Relaxed structures from a DFT study of Sb on Si's site in Si3N4 (P31c)

They can include metastable forms and reference structures, such as a clean host or a free molecule. Learned potentials proposed many of the starting structures, and made any amorphous part.

A periodic cell (N48SbSi35, charge +1), relaxed in r2SCAN:
84
Lattice="3.8763 -6.7139 5.6197 -7.7525 0 5.6197 -3.8763 -6.7139 -5.6197" pbc="T T T"
N -3.863 -6.748 -3.961
N -2.65 -8.884 -2.576
N -6.333 -6.682 -2.579
N -2.594 -4.598 -2.577
N -5.049 -9.34 -1.298
N -8.787 -6.378 -1.259
N -1.029 -6.381 -1.272
N -1.156 -2.616 -1.268
Si -3.613 -8.389 -1.206
N -3.887 -6.688 -1.179
N -5.599 -4.392 -1.221
Si -5.521 -6.122 -1.147
Si -2.559 -5.578 -1.147
Sb -1.303 -10.047 -0.055
Si -6.182 -9.594 -0.003
Si -7.976 -7.255 0.005
Si -0.189 -7.161 0.008
Si -5.225 -3.254 0.025
Si -2.308 -2.885 0.005
N -2.747 -8.754 0.232
N -6.337 -6.732 0.232
N -2.674 -4.57 0.232
N -5.571 -9.021 1.534
N -8.785 -7.01 1.539
N -1.038 -7.034 1.522
N -5.031 -4.075 1.542
N -1.693 -2.312 1.536
Si -10.293 -7.86 1.649
Si 0.354 -11.779 1.699
N -1.138 -10.892 1.702
Si -2.586 -7.8 1.67
Si -5.519 -7.289 1.655
N -3.897 -6.693 1.663
Si -3.575 -4.998 1.654
Si -1.634 -0.582 1.658
N -0.044 -4.506 2.433
N -3.882 -11.184 2.49
N -7.742 -4.473 2.488
Si 1.517 -3.854 2.691
Si -4.099 -12.87 2.821
Si -5.233 -10.152 2.802
Si -7.97 -6.154 2.814
Si -0.238 -6.19 2.812
Si -6.175 -3.817 2.804
Si -1.375 -3.455 2.796
Si -9.077 -3.433 2.82
Si -2.34 -10.535 2.892
N -6.526 -11.295 3.036
N -2.653 -8.837 3.037
N 1.376 -6.797 3.011
N -6.336 -6.696 3.045
N -2.645 -4.602 3.039
N -6.54 -2.136 3.036
N 2.14 -4.571 4.149
N -4.985 -9.357 4.34
N -5.55 -4.392 4.322
Si -6.457 -12.309 4.441
N -1.028 -6.402 4.35
Si 2.23 -6.278 4.408
Si -5.491 -6.117 4.447
Si -3.541 -8.4 4.465
N -3.87 -6.709 4.468
Si -2.558 -5.583 4.463
Si -7.422 -1.725 4.467
N -7.601 -8.811 5.215
N 0.001 -8.944 5.308
N -3.87 -2.221 5.292
Si -6.103 -9.596 5.618
Si -0.23 -7.262 5.633
Si -5.205 -3.269 5.586
N -6.662 -11.253 5.815
N 1.422 -6.737 5.846
N -2.659 -4.567 5.844
N -6.495 -2.135 5.85
N -2.621 -8.805 5.853
N -6.307 -6.664 5.86
N -5.524 -9.035 7.144
N -5.037 -4.099 7.105
Si -5.494 -7.298 7.25
N -1.027 -7.008 7.167
Si -2.556 -7.824 7.281
N -3.874 -6.704 7.286
Si -3.565 -5.004 7.258
N -3.871 -6.745 10.083

A periodic cell (N48SbSi35, charge -1), relaxed in r2SCAN:
84
Lattice="3.8763 -6.7139 5.6197 -7.7525 0 5.6197 -3.8763 -6.7139 -5.6197" pbc="T T T"
N -3.863 -6.713 -3.994
N -2.676 -8.848 -2.608
N -6.329 -6.704 -2.579
N -2.664 -4.552 -2.619
N -1.627 -11.265 -1.416
N -5.028 -9.298 -1.303
N -1.029 -6.351 -1.29
N -1.144 -2.631 -1.296
Si -3.553 -8.338 -1.197
N -3.874 -6.654 -1.202
N -8.78 -6.408 -1.249
Si -5.502 -6.129 -1.15
Si -2.55 -5.547 -1.195
N -5.569 -4.396 -1.157
Si -6.164 -9.589 -0.007
Si -7.96 -7.264 0.013
Si -0.205 -7.308 -0.049
Si -2.282 -2.89 -0.009
Si -5.208 -3.25 0.066
Sb -2.79 -10.813 0.228
N -2.769 -8.751 0.23
N -6.31 -6.753 0.226
N -2.666 -4.564 0.216
N -5.558 -9.035 1.546
N -8.761 -7.028 1.539
N -1.033 -7.006 1.5
N -1.664 -2.312 1.52
Si 0.257 -11.693 1.608
Si -10.299 -7.831 1.635
Si -2.537 -7.835 1.636
Si -3.542 -5.008 1.65
N -5.005 -4.073 1.571
Si -1.607 -0.578 1.646
N -1.286 -10.94 1.672
Si -5.483 -7.29 1.659
N -3.864 -6.695 1.675
N -7.746 -4.468 2.48
N 0.029 -4.486 2.495
N -3.857 -11.165 2.631
Si -7.964 -6.156 2.815
Si -0.207 -6.191 2.771
Si -6.176 -3.824 2.812
Si 1.618 -3.821 2.792
Si -9.112 -3.43 2.759
Si -1.315 -3.441 2.797
Si -4.094 -12.876 2.857
Si -5.242 -10.133 2.861
N -6.482 -11.335 3.023
Si -2.27 -10.506 2.978
N 1.391 -6.831 2.997
N -6.31 -6.66 3.024
N -2.603 -4.588 3.025
N -6.514 -2.133 3.023
N -2.635 -8.82 3.067
N -1.013 -6.414 4.328
Si 2.291 -6.249 4.334
N -5.548 -4.379 4.336
N -5.01 -9.33 4.364
Si -2.542 -5.586 4.443
Si -7.412 -1.734 4.444
Si -6.449 -12.295 4.473
Si -3.565 -8.399 4.477
N -3.867 -6.695 4.47
Si -5.503 -6.112 4.465
N -7.696 -8.859 5.143
N 0.017 -8.946 5.327
N -3.856 -2.229 5.293
Si -6.289 -9.567 5.576
Si -0.215 -7.264 5.612
Si -5.203 -3.263 5.608
N -6.559 -11.287 5.839
N 1.456 -6.747 5.806
N -2.639 -4.569 5.829
N -6.487 -2.12 5.834
N -2.602 -8.794 5.856
N -6.327 -6.631 5.859
N -5.54 -9.031 7.103
N -4.995 -4.065 7.132
Si -5.51 -7.31 7.208
N -1.007 -6.981 7.157
Si -2.549 -7.81 7.276
N -3.873 -6.7 7.267
Si -3.544 -5.002 7.258
N -3.838 -6.764 10.051

A periodic cell (N48SbSi35, charge -3), relaxed in r2SCAN:
84
Lattice="3.8763 -6.7139 5.6197 -7.7525 0 5.6197 -3.8763 -6.7139 -5.6197" pbc="T T T"
N -3.739 -6.843 -4.121
Si -5.479 -7.064 -3.89
N -2.637 -8.855 -2.615
N -2.605 -4.565 -2.621
N -6.551 -7.052 -2.461
N -1.79 -11.204 -1.367
Si -5.512 -6.007 -1.408
N -4.974 -9.351 -1.282
N -8.849 -6.504 -1.285
N -1.018 -6.383 -1.29
N -1.161 -2.592 -1.278
Si -3.545 -8.336 -1.213
N -3.885 -6.653 -1.229
Si -2.567 -5.553 -1.195
N -5.807 -4.29 -1.104
Si -6.128 -9.585 -0.011
Si -7.901 -7.263 -0.048
Si -0.248 -7.285 -0.002
Si -5.281 -3.211 0.044
Si -2.3 -2.829 0.029
N -2.627 -8.576 0.147
N -6.282 -6.707 0.155
N -2.664 -4.537 0.21
Sb -1.335 -10.272 0.42
N -5.54 -9.007 1.529
N -8.691 -7.079 1.521
N -1.038 -6.995 1.541
N -1.667 -2.247 1.526
Si 0.274 -11.83 1.628
Si -10.224 -7.898 1.596
Si -2.598 -7.78 1.633
Si -5.502 -7.244 1.584
Si -3.565 -4.952 1.635
N -5.014 -4.006 1.574
N -3.891 -6.632 1.664
N -0.018 -4.464 2.429
N -1.302 -12.02 2.481
N -3.945 -11.254 2.545
N -7.728 -4.466 2.511
Si -4.14 -12.962 2.842
Si -2.336 -10.606 2.806
Si -5.225 -10.148 2.821
Si -7.958 -6.165 2.795
Si -0.229 -6.141 2.795
Si -6.173 -3.793 2.82
Si 1.548 -3.818 2.786
Si -9.086 -3.429 2.803
Si -1.345 -3.386 2.773
N -2.732 -8.815 3.006
N -6.315 -6.682 3.011
N 1.383 -6.747 3.007
N -2.625 -4.559 3.027
N -6.564 -2.113 3.021
N -6.542 -11.278 3.056
N -5.03 -9.287 4.326
N -1.024 -6.368 4.339
N -5.538 -4.396 4.325
Si -3.565 -8.382 4.433
Si 2.227 -6.179 4.419
Si -5.509 -6.127 4.438
Si -2.557 -5.556 4.447
Si -6.415 -12.294 4.482
N -3.875 -6.672 4.468
Si -7.43 -1.685 4.466
N -0.02 -8.921 5.321
N -3.831 -2.254 5.299
N -7.653 -8.939 5.351
Si -6.104 -9.641 5.635
Si -0.231 -7.234 5.633
Si -5.176 -3.283 5.593
N -2.66 -8.745 5.847
N -6.344 -6.693 5.829
N 1.407 -6.708 5.832
N -2.65 -4.56 5.849
N -6.459 -2.168 5.796
N -6.261 -11.334 5.875
N -5.491 -9.006 7.147
N -1.091 -6.98 7.127
N -5.031 -4.08 7.139
Si -5.522 -7.28 7.237
Si -2.598 -7.794 7.264
N -3.905 -6.671 7.273
Si -3.561 -4.983 7.278
N -3.881 -6.701 10.048

A periodic cell (N48SbSi35, charge -2, atomic moments summing to 0.5 μB), relaxed in r2SCAN:
84
Lattice="3.8763 -6.7139 5.6197 -7.7525 0 5.6197 -3.8763 -6.7139 -5.6197" pbc="T T T"
N -3.862 -6.708 -4.004
N -2.662 -8.827 -2.619
N -6.328 -6.699 -2.592
N -2.636 -4.576 -2.617
N -1.519 -11.304 -1.43
N -5.118 -9.222 -1.332
N -8.78 -6.416 -1.256
N -1.021 -6.352 -1.28
N -1.138 -2.642 -1.298
Si -3.55 -8.396 -1.188
N -3.87 -6.676 -1.205
Si -5.492 -6.136 -1.163
Si -2.554 -5.565 -1.193
N -5.579 -4.402 -1.169
Sb -2.88 -10.747 0.047
Si -6.186 -9.574 -0.011
Si -7.962 -7.257 0.011
Si -0.209 -7.311 -0.039
Si -5.217 -3.26 0.049
Si -2.284 -2.89 -0.012
N -6.31 -6.751 0.223
N -2.666 -4.569 0.214
N -2.768 -8.696 0.267
N -5.567 -9.034 1.546
N -8.761 -7.015 1.534
N -1.025 -6.992 1.514
N -1.664 -2.317 1.515
Si 0.249 -11.681 1.614
Si -10.302 -7.821 1.628
Si -3.542 -5.002 1.65
N -5.005 -4.071 1.567
Si -1.604 -0.576 1.638
N -1.24 -10.906 1.671
Si -2.534 -7.813 1.668
Si -5.484 -7.289 1.657
N -3.871 -6.681 1.696
N -7.736 -4.47 2.479
N 0.024 -4.477 2.507
N -3.865 -11.161 2.662
Si -7.967 -6.156 2.819
Si -0.197 -6.179 2.781
Si -6.169 -3.828 2.813
Si -9.108 -3.441 2.761
Si -1.326 -3.429 2.806
Si -4.089 -12.862 2.85
Si -2.259 -10.515 2.929
Si -5.235 -10.136 2.863
Si 1.614 -3.812 2.857
N -6.479 -11.336 3.023
N 1.394 -6.836 3.002
N -6.312 -6.662 3.026
N -2.607 -4.589 3.03
N -6.507 -2.14 3.022
N -2.636 -8.819 3.076
N -1.014 -6.416 4.332
Si 2.313 -6.266 4.344
N -5.55 -4.383 4.343
N -5.019 -9.317 4.364
Si -2.543 -5.586 4.45
Si -7.404 -1.748 4.446
Si -6.448 -12.297 4.474
Si -3.565 -8.406 4.478
N -3.866 -6.698 4.478
Si -5.503 -6.119 4.468
N -7.693 -8.857 5.145
N 0.009 -8.955 5.319
N -3.883 -2.226 5.313
Si -6.291 -9.572 5.578
Si -0.204 -7.269 5.61
Si -5.217 -3.272 5.632
N -6.541 -11.292 5.843
N 1.471 -6.8 5.786
N -2.654 -4.561 5.83
N -6.498 -2.13 5.841
N -2.607 -8.8 5.861
N -6.325 -6.634 5.864
N -5.538 -9.036 7.107
Si -5.509 -7.314 7.214
N -1.002 -6.985 7.154
N -5.011 -4.069 7.152
Si -2.543 -7.811 7.276
N -3.871 -6.703 7.271
Si -3.557 -4.997 7.268
N -3.818 -6.786 10.05

A periodic cell (N48SbSi35, atomic moments summing to 0.7 μB), relaxed in r2SCAN:
84
Lattice="3.8763 -6.7139 5.6197 -7.7525 0 5.6197 -3.8763 -6.7139 -5.6197" pbc="T T T"
N -3.855 -6.745 -3.971
N -2.659 -8.883 -2.586
N -6.33 -6.674 -2.59
N -2.553 -4.626 -2.575
N -5.032 -9.327 -1.296
N -8.775 -6.381 -1.265
N -1.029 -6.404 -1.261
N -1.147 -2.634 -1.275
Si -3.611 -8.346 -1.209
N -3.904 -6.647 -1.209
Si -5.529 -6.1 -1.152
N -5.639 -4.375 -1.171
Si -2.547 -5.581 -1.143
Sb -1.557 -10.174 -0.006
Si -6.169 -9.594 -0.006
Si -7.968 -7.254 -0.002
Si -0.241 -7.258 0.018
Si -5.232 -3.232 0.041
Si -2.302 -2.886 0
N -2.757 -8.57 0.228
N -6.331 -6.73 0.228
N -2.67 -4.566 0.234
N -5.574 -9.017 1.536
N -8.773 -7.032 1.537
N -1.055 -6.996 1.543
N -1.682 -2.305 1.528
Si -10.292 -7.864 1.639
N -5.018 -4.043 1.552
Si -1.623 -0.566 1.642
Si 0.362 -11.768 1.71
Si -2.6 -7.749 1.694
Si -5.523 -7.281 1.657
N -3.92 -6.648 1.704
Si -3.573 -4.972 1.663
N -1.052 -10.824 1.836
N -3.858 -11.162 2.506
N -7.729 -4.486 2.487
N -0.01 -4.502 2.463
Si 1.566 -3.859 2.675
Si -4.095 -12.852 2.818
Si -5.229 -10.147 2.81
Si -7.98 -6.167 2.824
Si -0.225 -6.192 2.815
Si -6.174 -3.821 2.799
Si -9.069 -3.448 2.805
Si -1.347 -3.446 2.8
Si -2.314 -10.505 2.928
N -6.49 -11.324 3.017
N 1.355 -6.873 3.009
N -6.347 -6.709 3.046
N -2.632 -4.584 3.042
N -6.535 -2.14 3.028
N -2.687 -8.812 3.052
N 2.39 -4.638 3.951
Si 2.267 -6.286 4.344
N -5.556 -4.4 4.313
Si -6.456 -12.318 4.446
N -5.038 -9.343 4.353
N -1.027 -6.389 4.352
Si -3.581 -8.397 4.48
N -3.886 -6.698 4.483
Si -5.518 -6.13 4.455
Si -2.562 -5.578 4.463
Si -7.415 -1.743 4.46
N -7.739 -8.926 5.307
N 0.005 -8.931 5.317
N -3.855 -2.217 5.264
Si -6.194 -9.622 5.62
Si -0.216 -7.241 5.626
Si -5.191 -3.261 5.555
N -6.615 -11.305 5.837
N -6.342 -6.727 5.842
N 1.444 -6.71 5.815
N -2.653 -4.566 5.843
N -6.485 -2.14 5.836
N -2.631 -8.789 5.857
N -5.525 -9.063 7.126
N -5.024 -4.08 7.051
Si -5.515 -7.333 7.235
N -1.024 -6.994 7.161
Si -2.561 -7.81 7.281
N -3.896 -6.705 7.285
Si -3.574 -5 7.262
N -3.847 -6.782 10.076

A periodic cell (N48SbSi35, charge -5), relaxed in r2SCAN:
84
Lattice="3.8763 -6.7139 5.6197 -7.7525 0 5.6197 -3.8763 -6.7139 -5.6197" pbc="T T T"
N -3.72 -6.798 -4.123
Si -5.47 -7.015 -3.881
N -2.629 -8.866 -2.633
N -2.606 -4.569 -2.593
N -6.588 -7.092 -2.448
Si -5.515 -6.01 -1.435
N -4.942 -9.347 -1.263
N -8.866 -6.496 -1.271
N -1.022 -6.364 -1.288
N -1.15 -2.615 -1.279
Si -3.501 -8.335 -1.201
N -3.89 -6.655 -1.229
Si -2.573 -5.556 -1.185
N -5.739 -4.276 -1.102
Si -7.892 -7.245 -0.058
Si -6.11 -9.578 -0.001
Si -0.316 -7.335 0.003
Si -5.272 -3.183 0.046
Si -2.287 -2.815 0.039
N -2.565 -8.431 0.159
N -6.28 -6.679 0.163
N -2.667 -4.522 0.217
Sb -1.492 -10.339 0.531
N -5.533 -8.992 1.539
N -8.679 -7.081 1.515
N -1.637 -2.243 1.53
Si -10.231 -7.875 1.59
Si -5.502 -7.225 1.593
N -1.045 -6.941 1.565
Si -3.557 -4.928 1.649
N -5.011 -3.984 1.572
Si 0.219 -11.731 1.656
Si -2.586 -7.74 1.672
N -3.905 -6.592 1.697
N -1.339 -12.079 2.488
N -7.742 -4.465 2.486
N 0.013 -4.469 2.459
N -3.914 -11.229 2.646
Si 1.617 -3.84 2.726
Si -2.276 -10.539 2.826
Si -5.204 -10.139 2.847
Si -7.972 -6.164 2.799
Si -0.207 -6.151 2.817
Si -6.191 -3.791 2.791
Si -9.111 -3.432 2.792
Si -1.303 -3.378 2.782
Si -4.14 -12.938 2.868
N -6.499 -11.295 3.024
N -2.801 -8.746 3.047
N 1.336 -6.879 3.027
N -6.324 -6.663 3.015
N -2.611 -4.532 3.04
N -6.562 -2.113 3.005
N 2.432 -4.617 3.897
Si 2.264 -6.181 4.348
N -5.553 -4.378 4.291
N -5.07 -9.262 4.352
N -1.031 -6.357 4.353
Si -6.449 -12.287 4.479
Si -3.616 -8.35 4.462
N -3.898 -6.632 4.502
Si -5.539 -6.111 4.46
Si -2.558 -5.535 4.463
Si -7.424 -1.7 4.458
N -7.71 -8.945 5.299
N -3.801 -2.229 5.259
N -0.011 -8.897 5.353
Si -5.154 -3.243 5.525
Si -6.2 -9.636 5.624
Si -0.204 -7.202 5.639
N -6.38 -6.689 5.836
N 1.439 -6.708 5.8
N -6.441 -2.149 5.777
N -6.302 -11.327 5.854
N -2.666 -8.728 5.854
N -2.641 -4.545 5.859
N -5.02 -4.037 7.018
N -5.504 -9.023 7.128
N -1.089 -6.95 7.131
Si -5.558 -7.301 7.233
Si -2.604 -7.764 7.266
N -3.934 -6.665 7.278
Si -3.599 -4.962 7.296
N -3.861 -6.752 10.046

A periodic cell (N48SbSi35, charge -4, atomic moments summing to 0.5 μB), relaxed in r2SCAN:
84
Lattice="3.8763 -6.7139 5.6197 -7.7525 0 5.6197 -3.8763 -6.7139 -5.6197" pbc="T T T"
N -3.731 -6.828 -4.127
Si -5.477 -7.044 -3.879
N -2.641 -8.862 -2.627
N -2.596 -4.583 -2.602
N -6.572 -7.083 -2.442
N -1.676 -11.226 -1.485
Si -5.508 -6.019 -1.412
N -4.96 -9.36 -1.274
N -8.858 -6.51 -1.275
N -1.016 -6.386 -1.283
N -1.158 -2.603 -1.274
Si -3.524 -8.35 -1.204
N -3.88 -6.667 -1.218
Si -2.564 -5.565 -1.184
N -5.776 -4.293 -1.098
Si -6.12 -9.588 -0.006
Si -7.898 -7.264 -0.049
Si -0.265 -7.318 0
Si -5.278 -3.206 0.048
Si -2.296 -2.826 0.036
N -2.608 -8.549 0.16
N -6.281 -6.704 0.161
N -2.664 -4.536 0.217
Sb -1.385 -10.315 0.522
N -5.539 -9.008 1.536
N -8.684 -7.086 1.523
N -1.042 -6.988 1.548
N -1.657 -2.247 1.53
Si 0.252 -11.792 1.65
Si -10.228 -7.89 1.593
Si -5.502 -7.244 1.591
Si -3.564 -4.951 1.642
N -5.013 -4.001 1.578
Si -2.594 -7.78 1.652
N -3.896 -6.625 1.679
N -0.012 -4.471 2.426
N -1.319 -12.072 2.499
N -7.732 -4.47 2.505
N -3.93 -11.25 2.596
Si -2.3 -10.583 2.817
Si -5.214 -10.15 2.837
Si -7.964 -6.169 2.801
Si -0.222 -6.149 2.798
Si -6.18 -3.795 2.814
Si 1.569 -3.828 2.758
Si -9.097 -3.437 2.805
Si -1.331 -3.388 2.776
Si -4.139 -12.957 2.858
N -6.529 -11.289 3.048
N -2.777 -8.794 3.029
N 1.367 -6.795 3.016
N -6.317 -6.678 3.015
N -2.623 -4.553 3.032
N -6.565 -2.115 3.019
N -5.05 -9.282 4.343
N -1.026 -6.368 4.342
N -5.545 -4.392 4.318
Si 2.235 -6.164 4.4
Si -5.521 -6.124 4.449
Si -6.429 -12.296 4.487
Si -3.59 -8.376 4.452
N -3.886 -6.661 4.487
Si -2.557 -5.554 4.451
Si -7.432 -1.688 4.465
N -7.679 -8.952 5.321
N -0.018 -8.915 5.336
N -3.819 -2.252 5.287
Si -6.149 -9.644 5.636
Si -0.219 -7.224 5.636
Si -5.168 -3.272 5.573
N -6.355 -6.699 5.835
N 1.417 -6.71 5.823
N -6.453 -2.163 5.789
N -6.279 -11.337 5.872
N -2.661 -8.743 5.855
N -2.642 -4.562 5.851
N -5.5 -9.019 7.146
N -1.09 -6.97 7.129
N -5.024 -4.073 7.095
Si -5.534 -7.294 7.241
Si -2.598 -7.786 7.269
N -3.914 -6.673 7.277
Si -3.566 -4.98 7.279
N -3.879 -6.717 10.043

A periodic cell (N48SbSi35, charge +1), relaxed in r2SCAN:
84
Lattice="3.8763 -6.7139 5.6197 -7.7525 0 5.6197 -3.8763 -6.7139 -5.6197" pbc="T T T"
N -3.89 -6.726 -3.964
N -2.653 -8.851 -2.617
N -6.329 -6.682 -2.594
N -2.64 -4.611 -2.588
N -1.647 -11.139 -1.308
N -5.073 -9.318 -1.311
N -8.801 -6.418 -1.289
N -1.044 -6.405 -1.274
N -1.175 -2.62 -1.278
Si -3.589 -8.442 -1.24
Si -2.576 -5.592 -1.16
N -5.553 -4.445 -1.242
N -3.874 -6.746 -1.131
Si -5.514 -6.17 -1.145
Si -0.156 -7.253 -0.06
Si -1.32 -10.047 -0.027
Si -6.186 -9.606 -0.013
Si -8.014 -7.276 -0.013
Si -5.247 -3.263 -0.004
Si -2.323 -2.886 -0.013
N -2.68 -8.981 0.112
N -6.382 -6.745 0.214
N -2.695 -4.574 0.221
N -1.165 -10.814 1.542
N -5.534 -9.023 1.527
N -8.806 -7.007 1.52
N -0.885 -6.937 1.493
N -5.058 -4.024 1.546
N -1.712 -2.318 1.523
Si 0.309 -11.742 1.649
Si -10.322 -7.84 1.625
Si -5.62 -7.291 1.648
Si -1.643 -0.585 1.637
Sb -2.588 -7.83 1.663
N -4.051 -6.58 1.653
Si -3.61 -4.917 1.651
N -3.89 -11.205 2.505
N -7.767 -4.469 2.5
N 0.015 -4.451 2.514
Si -4.109 -12.894 2.809
Si -2.301 -10.64 2.847
Si -5.24 -10.167 2.819
Si -8.015 -6.148 2.805
Si -0.161 -6.121 2.834
Si -6.204 -3.805 2.817
Si 1.597 -3.821 2.798
Si -9.12 -3.44 2.814
Si -1.36 -3.443 2.792
N -6.521 -11.313 3.024
N -6.391 -6.715 3.05
N 1.447 -6.695 3.027
N -2.627 -4.614 3.016
N -6.554 -2.129 3.05
N -2.627 -8.963 3.201
N -1.024 -6.415 4.322
N -5.56 -4.408 4.325
Si -6.449 -12.311 4.446
N -5.063 -9.346 4.354
N -3.862 -6.739 4.421
Si -5.495 -6.135 4.425
Si -2.553 -5.596 4.448
Si -3.604 -8.447 4.542
Si 2.262 -6.151 4.451
Si -7.452 -1.71 4.462
N -7.762 -8.954 5.312
N -0.018 -8.951 5.286
N -3.887 -2.248 5.316
Si -6.196 -9.617 5.634
Si -0.222 -7.268 5.613
Si -5.236 -3.287 5.612
N -6.57 -11.3 5.836
N -6.284 -6.746 5.814
N 1.418 -6.733 5.832
N -2.659 -4.584 5.831
N -6.515 -2.129 5.835
N -2.659 -8.846 5.889
N -1.026 -7.031 7.147
N -5.033 -4.107 7.137
N -5.58 -9.032 7.156
Si -2.556 -7.839 7.29
Si -5.495 -7.299 7.258
N -3.869 -6.718 7.26
Si -3.562 -5.019 7.253
N -3.874 -6.726 10.087

A periodic cell (N48SbSi35, charge -1), relaxed in r2SCAN:
84
Lattice="3.8763 -6.7139 5.6197 -7.7525 0 5.6197 -3.8763 -6.7139 -5.6197" pbc="T T T"
N -3.886 -6.722 -3.991
N -2.666 -8.887 -2.66
N -6.338 -6.731 -2.601
N -2.621 -4.628 -2.604
N -1.631 -11.143 -1.331
N -5.078 -9.336 -1.328
Si -3.559 -8.484 -1.254
N -8.807 -6.403 -1.297
N -1.043 -6.406 -1.279
N -1.188 -2.599 -1.288
N -3.844 -6.807 -1.205
Si -2.589 -5.61 -1.159
N -5.406 -4.612 -1.207
Si -5.478 -6.278 -1.148
Si -1.324 -10.036 -0.031
Si -6.206 -9.598 -0.034
N -2.624 -8.963 0.037
Si -8.042 -7.293 -0.029
Si -0.216 -7.269 -0.02
Si -2.343 -2.876 -0.02
N -6.421 -6.802 0.176
N -2.669 -4.556 0.193
N -1.152 -10.813 1.546
N -5.586 -9.017 1.51
N -8.815 -7.007 1.514
N -0.966 -6.991 1.511
N -4.129 -6.488 1.477
N -5.066 -3.917 1.485
N -1.679 -2.316 1.501
Si 0.316 -11.736 1.637
Si -10.328 -7.847 1.621
Si -5.623 -7.257 1.614
Si -3.668 -4.883 1.58
Si -1.64 -0.585 1.626
Sb -2.755 -7.961 1.799
N -7.761 -4.454 2.496
N -0.003 -4.479 2.493
N -3.821 -11.147 2.559
Si -4.081 -12.85 2.818
Si -5.206 -10.128 2.809
Si -0.211 -6.162 2.804
Si -8.017 -6.141 2.806
Si -6.181 -3.77 2.765
Si 1.579 -3.849 2.777
Si -1.375 -3.458 2.768
Si -9.119 -3.437 2.811
N -6.491 -11.293 3.005
Si -2.192 -10.649 2.965
N -6.404 -6.726 3.034
N 1.424 -6.698 3.024
N -2.664 -4.605 2.981
N -6.527 -2.102 3.112
N -2.187 -9.16 3.813
N -5.035 -9.32 4.346
N -1.028 -6.373 4.338
N -5.572 -4.421 4.298
Si -6.449 -12.293 4.432
N -3.865 -6.751 4.408
Si -5.509 -6.156 4.408
Si 2.25 -6.145 4.439
Si -2.576 -5.585 4.412
Si -7.464 -1.702 4.476
Si -3.536 -8.467 4.614
N -7.747 -8.96 5.295
N -0.004 -8.896 5.326
N -3.92 -2.262 5.279
Si -1.466 -9.871 5.43
Si -6.183 -9.599 5.619
Si -0.228 -7.231 5.626
Si -5.258 -3.302 5.584
N -6.552 -11.29 5.824
N -6.31 -6.747 5.812
N 1.418 -6.699 5.837
N -2.682 -4.577 5.807
N -6.527 -2.134 5.836
N -2.763 -8.83 6.074
N -5.045 -4.111 7.116
N -5.596 -9.024 7.16
N -1.036 -6.957 7.161
Si -3.561 -4.997 7.244
Si -5.508 -7.287 7.255
N -3.886 -6.682 7.3
Si -2.555 -7.793 7.366
N -3.877 -6.713 10.087

A periodic cell (N48SbSi35, charge -3), relaxed in r2SCAN:
84
Lattice="3.8763 -6.7139 5.6197 -7.7525 0 5.6197 -3.8763 -6.7139 -5.6197" pbc="T T T"
N -3.875 -6.722 -3.946
N -2.714 -8.897 -2.612
N -6.337 -6.696 -2.578
N -2.635 -4.624 -2.569
N -1.627 -11.093 -1.266
N -5.113 -9.309 -1.308
N -8.793 -6.404 -1.28
N -0.992 -6.37 -1.306
N -5.565 -4.399 -1.275
N -1.185 -2.613 -1.29
N -3.878 -6.756 -1.153
Si -5.502 -6.139 -1.153
Si -3.583 -8.49 -1.141
Si -2.539 -5.642 -1.11
Si -1.391 -9.966 0.003
Si -6.228 -9.623 -0.022
Si -8.019 -7.282 -0.017
Si -0.205 -7.303 0.028
Si -5.265 -3.203 -0.041
Si -2.332 -2.87 -0.016
N -2.796 -9.077 0.209
N -6.403 -6.741 0.179
N -2.72 -4.54 0.224
N -1.144 -10.817 1.535
N -5.623 -9.022 1.509
N -8.812 -7.03 1.518
N -5.086 -3.926 1.522
N -1.692 -2.308 1.515
Si -5.584 -7.277 1.606
N -4.125 -6.5 1.608
Si 0.321 -11.726 1.654
Si -10.332 -7.868 1.652
Sb -2.198 -7.329 1.652
Si -3.678 -4.889 1.66
Si -1.623 -0.582 1.674
N 0.053 -7.539 1.773
N -3.888 -11.2 2.491
N -7.769 -4.46 2.457
N -0.053 -4.51 2.512
Si -4.106 -12.877 2.82
Si -2.311 -10.511 2.788
Si -5.245 -10.152 2.776
Si -7.996 -6.145 2.789
Si 1.544 -3.899 2.828
Si -6.226 -3.768 2.791
Si -9.131 -3.444 2.788
Si -1.384 -3.445 2.803
Si -0.181 -6.25 2.89
N -6.518 -11.334 3.001
N -6.389 -6.704 2.991
N -6.593 -2.101 3.032
N -2.655 -8.877 3.068
N 1.566 -6.494 3.135
N -2.742 -4.473 3.058
N -5.058 -9.341 4.312
N -5.586 -4.386 4.291
Si -6.433 -12.294 4.448
Si -3.58 -8.413 4.412
N -3.858 -6.708 4.375
Si -5.488 -6.135 4.362
Si -2.548 -5.592 4.394
N -0.964 -6.303 4.473
Si 2.312 -6.07 4.54
Si -7.469 -1.688 4.453
N -7.772 -8.991 5.199
N -0.012 -8.895 5.295
N -3.927 -2.25 5.295
Si -6.206 -9.6 5.599
Si -5.264 -3.299 5.609
Si -0.209 -7.215 5.68
N -6.272 -6.735 5.7
N -6.526 -11.304 5.843
N -2.676 -8.793 5.826
N -2.722 -4.591 5.817
N -6.54 -2.135 5.831
N 1.445 -6.714 5.892
N -5.534 -9.069 7.119
N -5.067 -4.094 7.142
N -1.051 -7.04 7.196
Si -3.617 -5.061 7.243
Si -2.647 -7.805 7.25
Si -5.799 -7.318 7.285
N -3.971 -6.731 7.257
N -3.841 -6.707 10.151
